Relaxed structures: Pt7Cu

In Pt7Cu, one Cu atom in 4 was replaced by Na, Zr or Hf. All runs used one cell of 32 atoms, in which the atoms and the lattice relaxed.

Na substituting for Cu in Pt7Cu (Fm-3m), 1 in 4, relaxed in r2SCAN:
{"group": "Pm-3m", "cell": {"a": 7.823}, "sites": [["Cu", "3d", 0, 0, 0.5], ["Na", "1b", 0.5, 0.5, 0.5], ["Pt", "1a", 0, 0, 0], ["Pt", "3c", 0, 0.5, 0.5], ["Pt", "12i", 0, 0.2496, 0.2496], ["Pt", "12j", 0.247, 0.247, 0.5]]}

Na substituting for Cu in Pt7Cu (Fm-3m), 1 in 4, relaxed in PBEsol:
{"group": "Pm-3m", "cell": {"a": 7.78}, "sites": [["Cu", "3d", 0, 0, 0.5], ["Na", "1b", 0.5, 0.5, 0.5], ["Pt", "1a", 0, 0, 0], ["Pt", "3c", 0, 0.5, 0.5], ["Pt", "12i", 0, 0.2496, 0.2496], ["Pt", "12j", 0.247, 0.247, 0.5]]}

Na substituting for Cu in Pt7Cu (Fm-3m), 1 in 4, relaxed in r2SCAN+SOC:
{"group": "Pm-3m", "cell": {"a": 7.824}, "sites": [["Cu", "3d", 0, 0, 0.5], ["Na", "1b", 0.5, 0.5, 0.5], ["Pt", "1a", 0, 0, 0], ["Pt", "3c", 0, 0.5, 0.5], ["Pt", "12i", 0, 0.2496, 0.2496], ["Pt", "12j", 0.2469, 0.2469, 0.5]]}

Na substituting for Cu in Pt7Cu (Fm-3m), 1 in 4, relaxed in HSE06:
{"group": "Pm-3m", "cell": {"a": 7.803}, "sites": [["Cu", "3d", 0, 0, 0.5], ["Na", "1b", 0.5, 0.5, 0.5], ["Pt", "1a", 0, 0, 0], ["Pt", "3c", 0, 0.5, 0.5], ["Pt", "12i", 0, 0.2496, 0.2496], ["Pt", "12j", 0.2473, 0.2473, 0.5]]}

Na substituting for Cu in Pt7Cu (Fm-3m), 1 in 4, relaxed in HISS:
{"group": "Pm-3m", "cell": {"a": 7.779}, "sites": [["Cu", "3d", 0, 0, 0.5], ["Na", "1b", 0.5, 0.5, 0.5], ["Pt", "1a", 0, 0, 0], ["Pt", "3c", 0, 0.5, 0.5], ["Pt", "12i", 0, 0.2497, 0.2497], ["Pt", "12j", 0.2474, 0.2474, 0.5]]}

Zr substituting for Cu in Pt7Cu (Fm-3m), 1 in 4, relaxed in r2SCAN:
{"group": "Pm-3m", "cell": {"a": 7.845}, "sites": [["Cu", "3d", 0, 0, 0.5], ["Pt", "1a", 0, 0, 0], ["Pt", "3c", 0, 0.5, 0.5], ["Pt", "12i", 0, 0.2491, 0.2491], ["Pt", "12j", 0.2473, 0.2473, 0.5], ["Zr", "1b", 0.5, 0.5, 0.5]]}

Zr substituting for Cu in Pt7Cu (Fm-3m), 1 in 4, relaxed in PBEsol:
{"group": "Pm-3m", "cell": {"a": 7.801}, "sites": [["Cu", "3d", 0, 0, 0.5], ["Pt", "1a", 0, 0, 0], ["Pt", "3c", 0, 0.5, 0.5], ["Pt", "12i", 0, 0.2491, 0.2491], ["Pt", "12j", 0.2473, 0.2473, 0.5], ["Zr", "1b", 0.5, 0.5, 0.5]]}

Zr substituting for Cu in Pt7Cu (Fm-3m), 1 in 4, relaxed in r2SCAN+SOC:
{"group": "Pm-3m", "cell": {"a": 7.845}, "sites": [["Cu", "3d", 0, 0, 0.5], ["Pt", "1a", 0, 0, 0], ["Pt", "3c", 0, 0.5, 0.5], ["Pt", "12i", 0, 0.2491, 0.2491], ["Pt", "12j", 0.2471, 0.2471, 0.5], ["Zr", "1b", 0.5, 0.5, 0.5]]}

Zr substituting for Cu in Pt7Cu (Fm-3m), 1 in 4, relaxed in HSE06:
{"group": "Pm-3m", "cell": {"a": 7.824}, "sites": [["Cu", "3d", 0, 0, 0.5], ["Pt", "1a", 0, 0, 0], ["Pt", "3c", 0, 0.5, 0.5], ["Pt", "12i", 0, 0.249, 0.249], ["Pt", "12j", 0.2477, 0.2477, 0.5], ["Zr", "1b", 0.5, 0.5, 0.5]]}

Zr substituting for Cu in Pt7Cu (Fm-3m), 1 in 4, relaxed in HISS:
{"group": "Pm-3m", "cell": {"a": 7.801}, "sites": [["Cu", "3d", 0, 0, 0.5], ["Pt", "1a", 0, 0, 0], ["Pt", "3c", 0, 0.5, 0.5], ["Pt", "12i", 0, 0.2489, 0.2489], ["Pt", "12j", 0.2478, 0.2478, 0.5], ["Zr", "1b", 0.5, 0.5, 0.5]]}

Hf substituting for Cu in Pt7Cu (Fm-3m), 1 in 4, relaxed in r2SCAN:
{"group": "Pm-3m", "cell": {"a": 7.841}, "sites": [["Cu", "3d", 0, 0, 0.5], ["Hf", "1b", 0.5, 0.5, 0.5], ["Pt", "1a", 0, 0, 0], ["Pt", "3c", 0, 0.5, 0.5], ["Pt", "12i", 0, 0.2492, 0.2492], ["Pt", "12j", 0.2478, 0.2478, 0.5]]}

Hf substituting for Cu in Pt7Cu (Fm-3m), 1 in 4, relaxed in PBEsol:
{"group": "Pm-3m", "cell": {"a": 7.798}, "sites": [["Cu", "3d", 0, 0, 0.5], ["Hf", "1b", 0.5, 0.5, 0.5], ["Pt", "1a", 0, 0, 0], ["Pt", "3c", 0, 0.5, 0.5], ["Pt", "12i", 0, 0.2492, 0.2492], ["Pt", "12j", 0.2477, 0.2477, 0.5]]}

Hf substituting for Cu in Pt7Cu (Fm-3m), 1 in 4, relaxed in r2SCAN+SOC:
{"group": "Pm-3m", "cell": {"a": 7.841}, "sites": [["Cu", "3d", 0, 0, 0.5], ["Hf", "1b", 0.5, 0.5, 0.5], ["Pt", "1a", 0, 0, 0], ["Pt", "3c", 0, 0.5, 0.5], ["Pt", "12i", 0, 0.2492, 0.2492], ["Pt", "12j", 0.2477, 0.2477, 0.5]]}

Hf substituting for Cu in Pt7Cu (Fm-3m), 1 in 4, relaxed in HSE06:
{"group": "Pm-3m", "cell": {"a": 7.822}, "sites": [["Cu", "3d", 0, 0, 0.5], ["Hf", "1b", 0.5, 0.5, 0.5], ["Pt", "1a", 0, 0, 0], ["Pt", "3c", 0, 0.5, 0.5], ["Pt", "12i", 0, 0.2491, 0.2491], ["Pt", "12j", 0.248, 0.248, 0.5]]}

Hf substituting for Cu in Pt7Cu (Fm-3m), 1 in 4, relaxed in HISS:
{"group": "Pm-3m", "cell": {"a": 7.799}, "sites": [["Cu", "3d", 0, 0, 0.5], ["Hf", "1b", 0.5, 0.5, 0.5], ["Pt", "1a", 0, 0, 0], ["Pt", "3c", 0, 0.5, 0.5], ["Pt", "12i", 0, 0.249, 0.249], ["Pt", "12j", 0.2481, 0.2481, 0.5]]}
